Relaxed structures: Ca5MgS6

Films of Ca5MgS6 with (010) faces were cut to different thicknesses. Each has the bulk's composition, and bare surfaces. Indices refer to the conventional cell of the ordered crystal (C2/m). On the cubic axes of the simpler crystal in which Mg and Ca aren't told apart, (010) is of the type {110}. The in-plane lattice was held at the bulk's, and all atoms relaxed.

Ca5MgS6 (C2/m), relaxed in r2SCAN+D4:
{"group": "C2/m", "cell": {"a": 6.863, "b": 11.89, "c": 6.86, "beta": 109.48}, "sites": [["Ca", "2a", 0, 0, 0], ["Ca", "4g", 0, 0.3325, 0], ["Ca", "4h", 0, 0.1664, 0.5], ["Mg", "2d", 0, 0.5, 0.5], ["S", "4i", 0.2408, 0.5, 0.2578], ["S", "8j", 0.2425, 0.3387, 0.7438]]}

The (010) surface of Ca5MgS6 (C2/m), 5.9 Å film, relaxed in HSE06:
12
Lattice="6.8816 0.0005 0 -2.2962 6.491 0 0 0 16.9575" pbc="T T F"
Ca 0 0 6.629
S 4.53 1.542 6.56
Ca 2.293 3.246 6.629
S 0.055 4.949 6.56
Mg 3.441 0 8.479
S 1.187 1.594 8.479
Ca -1.148 3.245 8.479
S 3.398 4.897 8.479
Ca 0 0 10.329
Ca 2.293 3.246 10.329
S 4.53 1.542 10.398
S 0.055 4.949 10.398

The (010) surface of Ca5MgS6 (C2/m), 5.9 Å film, relaxed in PBEsol:
12
Lattice="6.8137 0 0 -2.274 6.4256 0 0 0 16.9575" pbc="T T F"
Ca 0 0 6.638
S 4.488 1.53 6.57
Ca 2.27 3.213 6.637
S 0.052 4.896 6.57
Mg 3.407 0 8.479
S 1.172 1.58 8.479
Ca -1.137 3.213 8.479
S 3.368 4.845 8.479
Ca 0 0 10.32
Ca 2.27 3.213 10.32
S 4.488 1.53 10.387
S 0.052 4.896 10.387

The (010) surface of Ca5MgS6 (C2/m), 5.9 Å film, relaxed in r2SCAN:
12
Lattice="6.882 0.0003 0 -2.2965 6.4909 0 0 0 16.9575" pbc="T T F"
Ca 0 0 6.624
S 4.532 1.545 6.56
Ca 2.293 3.246 6.624
S 0.053 4.946 6.56
Mg 3.441 0 8.479
S 1.187 1.594 8.479
Ca -1.148 3.245 8.479
S 3.398 4.897 8.479
Ca 0 0 10.333
Ca 2.293 3.246 10.334
S 4.532 1.545 10.397
S 0.053 4.946 10.397

The (010) surface of Ca5MgS6 (C2/m), 5.9 Å film, relaxed in r2SCAN+D4:
12
Lattice="6.8602 0.0001 0 -2.2894 6.4701 0 0 0 16.9575" pbc="T T F"
Ca 0 0 6.622
S 4.518 1.54 6.56
Ca 2.285 3.235 6.622
S 0.053 4.93 6.56
Mg 3.43 0 8.479
S 1.185 1.588 8.479
Ca -1.145 3.235 8.479
S 3.386 4.882 8.479
Ca 0 0 10.335
Ca 2.285 3.235 10.335
S 4.518 1.54 10.397
S 0.053 4.93 10.397

The (010) surface of Ca5MgS6 (C2/m), 11.8 Å film, relaxed in HSE06:
24
Lattice="6.8816 0.0005 0 -2.2962 6.491 0 0 0 22.8614" pbc="T T F"
S 4.54 1.557 6.49
S 0.045 4.934 6.49
Ca 0 0 6.648
Ca 2.293 3.246 6.649
Mg 3.441 0 8.187
S 1.215 1.574 8.444
Ca -1.148 3.245 8.356
S 3.371 4.918 8.444
S 4.572 1.592 10.364
S 0.014 4.899 10.364
Ca 0 0 10.514
Ca 2.293 3.246 10.511
Ca -1.148 3.245 12.348
Ca 3.441 0 12.35
S 1.162 1.654 12.498
S 3.424 4.838 12.498
S 4.519 1.672 14.418
S 0.066 4.819 14.418
Ca 0 0 14.505
Mg 2.293 3.246 14.675
Ca 3.441 0 16.213
Ca -1.148 3.245 16.214
S 1.193 1.689 16.372
S 3.392 4.803 16.372

The (010) surface of Ca5MgS6 (C2/m), 11.8 Å film, relaxed in PBEsol:
24
Lattice="6.8137 0 0 -2.274 6.4256 0 0 0 22.8614" pbc="T T F"
S 4.496 1.543 6.54
S 0.044 4.883 6.54
Ca 0 0 6.689
Ca 2.27 3.213 6.691
Mg 3.407 0 8.264
Ca -1.137 3.213 8.386
S 1.193 1.563 8.484
S 3.347 4.862 8.484
S 4.524 1.571 10.375
S 0.016 4.855 10.375
Ca 0 0 10.526
Ca 2.27 3.213 10.515
Ca 3.407 0 12.347
Ca -1.137 3.213 12.335
S 1.153 1.642 12.487
S 3.387 4.784 12.487
S 4.484 1.65 14.378
S 0.056 4.776 14.378
Ca 0 0 14.475
Mg 2.27 3.213 14.597
Ca 3.407 0 16.171
Ca -1.137 3.213 16.172
S 1.181 1.67 16.322
S 3.359 4.756 16.322

The (010) surface of Ca5MgS6 (C2/m), 11.8 Å film, relaxed in r2SCAN:
24
Lattice="6.882 0.0003 0 -2.2965 6.4909 0 0 0 22.8614" pbc="T T F"
S 4.541 1.558 6.496
S 0.045 4.933 6.496
Ca 0 0 6.643
Ca 2.293 3.246 6.644
Mg 3.441 0 8.202
S 1.212 1.575 8.446
Ca -1.148 3.245 8.358
S 3.374 4.916 8.446
S 4.572 1.591 10.367
S 0.014 4.9 10.367
Ca 0 0 10.513
Ca 2.293 3.246 10.507
Ca -1.148 3.245 12.348
Ca 3.441 0 12.354
S 1.162 1.654 12.495
S 3.423 4.837 12.495
S 4.522 1.67 14.416
S 0.063 4.821 14.416
Ca 0 0 14.503
Mg 2.293 3.246 14.659
Ca 3.441 0 16.218
Ca -1.148 3.245 16.219
S 1.193 1.688 16.366
S 3.393 4.803 16.366

The (010) surface of Ca5MgS6 (C2/m), 11.8 Å film, relaxed in r2SCAN+D4:
24
Lattice="6.8602 0.0001 0 -2.2894 6.4701 0 0 0 22.8614" pbc="T T F"
S 4.526 1.552 6.506
S 0.045 4.918 6.506
Ca 0 0 6.651
Ca 2.285 3.235 6.652
Mg 3.43 0 8.224
Ca -1.145 3.235 8.366
S 1.207 1.57 8.457
S 3.363 4.9 8.457
S 4.556 1.584 10.368
S 0.015 4.886 10.368
Ca 0 0 10.516
Ca 2.285 3.235 10.508
Ca -1.145 3.235 12.345
Ca 3.43 0 12.353
S 1.16 1.651 12.494
S 3.411 4.819 12.494
S 4.508 1.665 14.404
S 0.063 4.805 14.404
Ca 0 0 14.495
Mg 2.285 3.235 14.638
Ca 3.43 0 16.21
Ca -1.145 3.235 16.211
S 1.19 1.683 16.355
S 3.381 4.787 16.355

The (010) surface of Ca5MgS6 (C2/m), 17.7 Å film, relaxed in HSE06:
36
Lattice="6.8816 0.0005 0 -2.2962 6.491 0 0 0 28.7654" pbc="T T F"
S 4.539 1.556 6.466
S 0.047 4.936 6.466
Ca 0 0 6.611
Ca 2.293 3.246 6.612
Mg 3.441 0 8.179
Ca -1.148 3.245 8.338
S 1.211 1.575 8.41
S 3.374 4.917 8.41
S 4.572 1.585 10.339
S 0.014 4.906 10.339
Ca 0 0 10.461
Ca 2.293 3.246 10.45
Ca 3.441 0 12.377
Ca -1.148 3.245 12.374
S 1.172 1.668 12.463
S 3.414 4.824 12.463
Ca 0 0 14.383
S 4.502 1.686 14.383
Mg 2.293 3.246 14.383
S 0.083 4.805 14.383
S 1.172 1.668 16.303
S 3.414 4.824 16.303
Ca 3.441 0 16.388
Ca -1.148 3.245 16.392
Ca 0 0 18.304
Ca 2.293 3.246 18.315
S 4.572 1.585 18.426
S 0.014 4.906 18.426
S 1.211 1.575 20.355
Ca -1.148 3.245 20.428
S 3.374 4.917 20.355
Mg 3.441 0 20.586
Ca 0 0 22.155
Ca 2.293 3.246 22.153
S 4.539 1.556 22.3
S 0.047 4.936 22.3

The (010) surface of Ca5MgS6 (C2/m), 17.7 Å film, relaxed in PBEsol:
36
Lattice="6.8137 0 0 -2.274 6.4256 0 0 0 28.7654" pbc="T T F"
S 4.495 1.542 6.545
S 0.045 4.884 6.545
Ca 0 0 6.681
Ca 2.27 3.213 6.683
Mg 3.407 0 8.282
Ca -1.137 3.213 8.397
S 1.19 1.564 8.478
S 3.35 4.862 8.478
S 4.523 1.566 10.382
S 0.017 4.859 10.382
Ca 0 0 10.503
Ca 2.27 3.213 10.487
Ca 3.407 0 12.401
Ca -1.137 3.213 12.389
S 1.159 1.649 12.478
S 3.381 4.777 12.478
Ca 0 0 14.383
S 4.469 1.664 14.383
Mg 2.27 3.213 14.383
S 0.07 4.762 14.383
S 1.159 1.649 16.287
S 3.381 4.777 16.287
Ca 3.407 0 16.364
Ca -1.137 3.213 16.377
Ca 0 0 18.262
Ca 2.27 3.213 18.278
S 4.523 1.566 18.383
S 0.017 4.859 18.383
S 1.19 1.564 20.287
S 3.35 4.862 20.287
Ca -1.137 3.213 20.368
Mg 3.407 0 20.483
Ca 0 0 22.085
Ca 2.27 3.213 22.082
S 4.495 1.542 22.221
S 0.045 4.884 22.221

The (010) surface of Ca5MgS6 (C2/m), 17.7 Å film, relaxed in r2SCAN:
36
Lattice="6.882 0.0003 0 -2.2965 6.4909 0 0 0 28.7654" pbc="T T F"
S 4.539 1.557 6.471
S 0.046 4.934 6.471
Ca 0 0 6.606
Ca 2.293 3.246 6.608
Mg 3.441 0 8.193
Ca -1.148 3.245 8.339
S 1.209 1.576 8.412
S 3.377 4.915 8.412
S 4.571 1.585 10.342
S 0.014 4.906 10.342
Ca 2.293 3.246 10.449
Ca 0 0 10.462
Ca 3.441 0 12.379
Ca -1.148 3.245 12.373
S 1.171 1.667 12.461
S 3.414 4.824 12.461
Ca 0 0 14.383
S 4.507 1.684 14.383
Mg 2.293 3.246 14.383
S 0.078 4.808 14.383
S 1.171 1.667 16.304
S 3.414 4.824 16.304
Ca 3.441 0 16.387
Ca -1.148 3.245 16.393
Ca 0 0 18.304
Ca 2.293 3.246 18.317
S 4.571 1.585 18.424
S 0.014 4.906 18.424
S 1.209 1.576 20.353
Ca -1.148 3.245 20.426
S 3.377 4.915 20.353
Mg 3.441 0 20.572
Ca 0 0 22.159
Ca 2.293 3.246 22.158
S 4.539 1.557 22.294
S 0.046 4.934 22.294

The (010) surface of Ca5MgS6 (C2/m), 17.7 Å film, relaxed in r2SCAN+D4:
36
Lattice="6.8602 0.0001 0 -2.2894 6.4701 0 0 0 28.7654" pbc="T T F"
S 4.525 1.551 6.491
S 0.046 4.919 6.491
Ca 0 0 6.623
Ca 2.285 3.235 6.625
Mg 3.43 0 8.222
S 1.205 1.571 8.432
Ca -1.145 3.235 8.356
S 3.366 4.899 8.432
S 4.556 1.579 10.353
S 0.015 4.892 10.353
Ca 0 0 10.474
Ca 2.285 3.235 10.459
Ca 3.43 0 12.386
Ca -1.145 3.235 12.377
S 1.168 1.662 12.467
S 3.403 4.808 12.467
Ca 0 0 14.383
S 4.494 1.678 14.383
Mg 2.285 3.235 14.383
S 0.077 4.792 14.383
S 1.168 1.662 16.298
S 3.403 4.808 16.298
Ca 3.43 0 16.38
Ca -1.145 3.235 16.388
Ca 0 0 18.291
Ca 2.285 3.235 18.306
S 4.556 1.579 18.413
S 0.015 4.892 18.413
S 1.205 1.571 20.333
S 3.366 4.899 20.333
Ca -1.145 3.235 20.409
Mg 3.43 0 20.543
Ca 0 0 22.142
Ca 2.285 3.235 22.141
S 4.525 1.551 22.275
S 0.046 4.919 22.275
